Relaxed structures: Li3Ga2

In Li3Ga2, one Ga atom in 14 was replaced by Al, Cu or Sn. All runs used one cell of 35 atoms, in which the atoms and the lattice relaxed.

Al substituting for Ga in Li3Ga2 (R-3m), 1 in 14, relaxed in PBEsol (GPAW):
{"group": "R3", "cell": {"a": 11.502, "c": 13.816}, "sites": [["Al", "3a", 0, 0, 0.1977], ["Ga", "3a", 0, 0, 0.7981], ["Ga", "9b", 0.047, 0.2379, 0.4666], ["Ga", "9b", 0.0471, 0.2371, 0.867], ["Ga", "9b", 0.1418, 0.7146, 0.7998], ["Ga", "9b", 0.1429, 0.7138, 0.2003], ["Li", "3a", 0, 0, 0.4051], ["Li", "3a", 0, 0, 0.5966], ["Li", "3a", 0, 0, 0.996], ["Li", "9b", 0.0474, 0.2372, 0.0703], ["Li", "9b", 0.0482, 0.2422, 0.2642], ["Li", "9b", 0.0496, 0.2378, 0.6673], ["Li", "9b", 0.1419, 0.7137, 0.5966], ["Li", "9b", 0.1431, 0.7155, 0.4036], ["Li", "9b", 0.1439, 0.714, 0.9999]]}

Cu substituting for Ga in Li3Ga2 (R-3m), 1 in 14, relaxed in PBEsol (GPAW):
{"group": "R3", "cell": {"a": 11.483, "c": 13.704}, "sites": [["Cu", "3a", 0, 0, 0.1847], ["Ga", "3a", 0, 0, 0.7989], ["Ga", "9b", 0.0475, 0.2376, 0.4655], ["Ga", "9b", 0.0489, 0.2392, 0.8659], ["Ga", "9b", 0.1418, 0.7145, 0.2011], ["Ga", "9b", 0.1489, 0.7118, 0.8065], ["Li", "3a", 0, 0, 0.3966], ["Li", "3a", 0, 0, 0.595], ["Li", "3a", 0, 0, 0.9982], ["Li", "9b", 0.0406, 0.2354, 0.6653], ["Li", "9b", 0.0454, 0.2288, 0.261], ["Li", "9b", 0.0461, 0.2369, 0.0704], ["Li", "9b", 0.1382, 0.7088, 0.4052], ["Li", "9b", 0.1396, 0.7154, 0.0032], ["Li", "9b", 0.1449, 0.7164, 0.5982]]}

Sn substituting for Ga in Li3Ga2 (R-3m), 1 in 14, relaxed in PBEsol (GPAW):
{"group": "R3", "cell": {"a": 11.55, "c": 13.877}, "sites": [["Ga", "3a", 0, 0, 0.2015], ["Ga", "9b", 0.0464, 0.8102, 0.4667], ["Ga", "9b", 0.0499, 0.8008, 0.8717], ["Ga", "9b", 0.1418, 0.4285, 0.1986], ["Ga", "9b", 0.1436, 0.4306, 0.7986], ["Li", "3a", 0, 0, 0.0048], ["Li", "3a", 0, 0, 0.402], ["Li", "3a", 0, 0, 0.5923], ["Li", "9b", 0.0464, 0.808, 0.072], ["Li", "9b", 0.048, 0.8092, 0.6676], ["Li", "9b", 0.0551, 0.8167, 0.2649], ["Li", "9b", 0.1343, 0.4179, 0.4002], ["Li", "9b", 0.1434, 0.4292, 0.5951], ["Li", "9b", 0.1487, 0.4263, 0.9986], ["Sn", "3a", 0, 0, 0.7974]]}
